Relaxed structures: Cu2CoCrO4

Biaxial strain was applied to Cu2CoCrO4 in the (001) plane. Positive strain is tensile. Indices refer to the conventional cell of the ordered crystal (C2/m). On the hexagonal axes of the simpler crystal in which Cr and Co aren't told apart, (001) is of the type {0001}. The atoms and the rest of the lattice relaxed, so that the only stress is the imposed one.

Cu2CoCrO4 (C2/m), spin-polarized, relaxed in HISS:
{"group": "C2/m", "cell": {"a": 5.01, "b": 2.908, "c": 11.277, "beta": 90.08}, "sites": [["Co", "2a", 0, 0, 0], ["Cr", "2c", 0, 0, 0.5], ["Cu", "4i", 0.1657, 0.5, 0.7543], ["O", "4i", 0.1656, 0.5, 0.5909], ["O", "4i", 0.166, 0.5, 0.9176]]}

Cu2CoCrO4 (C2/m), -2.4% biaxial strain in the (001) plane, spin-polarized, relaxed in PBEsol:
{"group": "C2/m", "cell": {"a": 4.773, "b": 2.817, "c": 11.527, "beta": 90.29}, "sites": [["Co", "2a", 0, 0, 0], ["Cr", "2c", 0, 0, 0.5], ["Cu", "4i", 0.1616, 0.5, 0.7555], ["O", "4i", 0.1621, 0.5, 0.5951], ["O", "4i", 0.1634, 0.5, 0.9149]]}

Cu2CoCrO4 (C2/m), -2.4% biaxial strain in the (001) plane, spin-polarized, relaxed in r2SCAN:
{"group": "C2/m", "cell": {"a": 4.859, "b": 2.836, "c": 11.496, "beta": 90.18}, "sites": [["Co", "2a", 0, 0, 0], ["Cr", "2c", 0, 0, 0.5], ["Cu", "4i", 0.1642, 0.5, 0.755], ["O", "4i", 0.1643, 0.5, 0.594], ["O", "4i", 0.165, 0.5, 0.9149]]}

Cu2CoCrO4 (C2/m), -2.4% biaxial strain in the (001) plane, spin-polarized, relaxed in HISS:
{"group": "C2/m", "cell": {"a": 4.889, "b": 2.838, "c": 11.401, "beta": 90.08}, "sites": [["Co", "2a", 0, 0, 0], ["Cr", "2c", 0, 0, 0.5], ["Cu", "4i", 0.1654, 0.5, 0.7545], ["O", "4i", 0.1653, 0.5, 0.5926], ["O", "4i", 0.1659, 0.5, 0.9162]]}

Cu2CoCrO4 (C2/m), -1.2% biaxial strain in the (001) plane, spin-polarized, relaxed in PBEsol:
{"group": "C2/m", "cell": {"a": 4.832, "b": 2.852, "c": 11.445, "beta": 90.29}, "sites": [["Co", "2a", 0, 0, 0], ["Cr", "2c", 0, 0, 0.5], ["Cu", "4i", 0.162, 0.5, 0.7555], ["O", "4i", 0.1624, 0.5, 0.5943], ["O", "4i", 0.1636, 0.5, 0.9157]]}

Cu2CoCrO4 (C2/m), -1.2% biaxial strain in the (001) plane, spin-polarized, relaxed in r2SCAN:
{"group": "C2/m", "cell": {"a": 4.919, "b": 2.871, "c": 11.424, "beta": 90.17}, "sites": [["Co", "2a", 0, 0, 0], ["Cr", "2c", 0, 0, 0.5], ["Cu", "4i", 0.1644, 0.5, 0.755], ["O", "4i", 0.1645, 0.5, 0.5932], ["O", "4i", 0.1651, 0.5, 0.9156]]}

Cu2CoCrO4 (C2/m), -1.2% biaxial strain in the (001) plane, spin-polarized, relaxed in HISS:
{"group": "C2/m", "cell": {"a": 4.949, "b": 2.873, "c": 11.339, "beta": 90.08}, "sites": [["Co", "2a", 0, 0, 0], ["Cr", "2c", 0, 0, 0.5], ["Cu", "4i", 0.1655, 0.5, 0.7544], ["O", "4i", 0.1654, 0.5, 0.5917], ["O", "4i", 0.166, 0.5, 0.9169]]}

Cu2CoCrO4 (C2/m), +1.2% biaxial strain in the (001) plane, spin-polarized, relaxed in PBEsol:
{"group": "C2/m", "cell": {"a": 4.949, "b": 2.921, "c": 11.283, "beta": 90.27}, "sites": [["Co", "2a", 0, 0, 0], ["Cr", "2c", 0, 0, 0.5], ["Cu", "4i", 0.1628, 0.5, 0.7555], ["O", "4i", 0.1629, 0.5, 0.5924], ["O", "4i", 0.1641, 0.5, 0.9171]]}

Cu2CoCrO4 (C2/m), +1.2% biaxial strain in the (001) plane, spin-polarized, relaxed in r2SCAN (doubtful):
{"group": "P2/m", "cell": {"a": 5.039, "b": 2.941, "c": 11.388, "beta": 90.25}, "sites": [["Co", "1a", 0, 0, 0], ["Co", "1e", 0.5, 0.5, 0], ["Cr", "1c", 0, 0, 0.5], ["Cr", "1h", 0.5, 0.5, 0.5], ["Cu", "2m", 0.3352, 0, 0.2474], ["Cu", "2n", 0.1655, 0.5, 0.7527], ["O", "2m", 0.3347, 0, 0.0882], ["O", "2m", 0.3348, 0, 0.4093], ["O", "2n", 0.1653, 0.5, 0.5906], ["O", "2n", 0.1658, 0.5, 0.9119]]}

Cu2CoCrO4 (C2/m), +1.2% biaxial strain in the (001) plane, spin-polarized, relaxed in HISS:
{"group": "C2/m", "cell": {"a": 5.069, "b": 2.943, "c": 11.217, "beta": 90.11}, "sites": [["Co", "2a", 0, 0, 0], ["Cr", "2c", 0, 0, 0.5], ["Cu", "4i", 0.166, 0.5, 0.7542], ["O", "4i", 0.1658, 0.5, 0.5901], ["O", "4i", 0.1661, 0.5, 0.9182]]}

Cu2CoCrO4 (C2/m), +2.4% biaxial strain in the (001) plane, spin-polarized, relaxed in PBEsol:
{"group": "C2/m", "cell": {"a": 5.008, "b": 2.956, "c": 11.204, "beta": 90.26}, "sites": [["Co", "2a", 0, 0, 0], ["Cr", "2c", 0, 0, 0.5], ["Cu", "4i", 0.1632, 0.5, 0.7554], ["O", "4i", 0.1632, 0.5, 0.5915], ["O", "4i", 0.1644, 0.5, 0.9178]]}

Cu2CoCrO4 (C2/m), +2.4% biaxial strain in the (001) plane, spin-polarized, relaxed in r2SCAN (doubtful):
{"group": "P2/m", "cell": {"a": 5.098, "b": 2.976, "c": 11.311, "beta": 90.3}, "sites": [["Co", "1a", 0, 0, 0], ["Co", "1e", 0.5, 0.5, 0], ["Cr", "1c", 0, 0, 0.5], ["Cr", "1h", 0.5, 0.5, 0.5], ["Cu", "2m", 0.335, 0, 0.2473], ["Cu", "2n", 0.1673, 0.5, 0.7528], ["O", "2m", 0.3341, 0, 0.0874], ["O", "2m", 0.3344, 0, 0.4102], ["O", "2n", 0.1656, 0.5, 0.5899], ["O", "2n", 0.1676, 0.5, 0.9129]]}

Cu2CoCrO4 (C2/m), +2.4% biaxial strain in the (001) plane, spin-polarized, relaxed in HISS:
{"group": "C2/m", "cell": {"a": 5.129, "b": 2.978, "c": 11.155, "beta": 90.07}, "sites": [["Co", "2a", 0, 0, 0], ["Cr", "2c", 0, 0, 0.5], ["Cu", "4i", 0.1658, 0.5, 0.7542], ["O", "4i", 0.1658, 0.5, 0.5892], ["O", "4i", 0.1661, 0.5, 0.9189]]}

Cu2CoCrO4 (C2/m), +2.4% biaxial strain in the (001) plane, other dimensions held, spin-polarized, relaxed in PBEsol:
{"group": "C2/m", "cell": {"a": 5.008, "b": 2.956, "c": 11.364, "beta": 90.3}, "sites": [["Co", "2a", 0, 0, 0], ["Cr", "2c", 0, 0, 0.5], ["Cu", "4i", 0.1633, 0.5, 0.7554], ["O", "4i", 0.1632, 0.5, 0.5918], ["O", "4i", 0.1643, 0.5, 0.9175]]}

Cu2CoCrO4 (C2/m), +2.4% biaxial strain in the (001) plane, other dimensions held, spin-polarized, relaxed in r2SCAN (doubtful):
{"group": "P2/m", "cell": {"a": 5.098, "b": 2.976, "c": 11.353, "beta": 90.18}, "sites": [["Co", "1a", 0, 0, 0], ["Co", "1e", 0.5, 0.5, 0], ["Cr", "1c", 0, 0, 0.5], ["Cr", "1h", 0.5, 0.5, 0.5], ["Cu", "2m", 0.3347, 0, 0.2473], ["Cu", "2n", 0.1671, 0.5, 0.7528], ["O", "2m", 0.3333, 0, 0.0875], ["O", "2m", 0.3348, 0, 0.4101], ["O", "2n", 0.1652, 0.5, 0.5899], ["O", "2n", 0.1677, 0.5, 0.9127]]}

Cu2CoCrO4 (C2/m), +2.4% biaxial strain in the (001) plane, other dimensions held, spin-polarized, relaxed in HISS:
{"group": "C2/m", "cell": {"a": 5.129, "b": 2.978, "c": 11.277, "beta": 90.11}, "sites": [["Co", "2a", 0, 0, 0], ["Cr", "2c", 0, 0, 0.5], ["Cu", "4i", 0.1659, 0.5, 0.7542], ["O", "4i", 0.1659, 0.5, 0.5894], ["O", "4i", 0.166, 0.5, 0.9186]]}
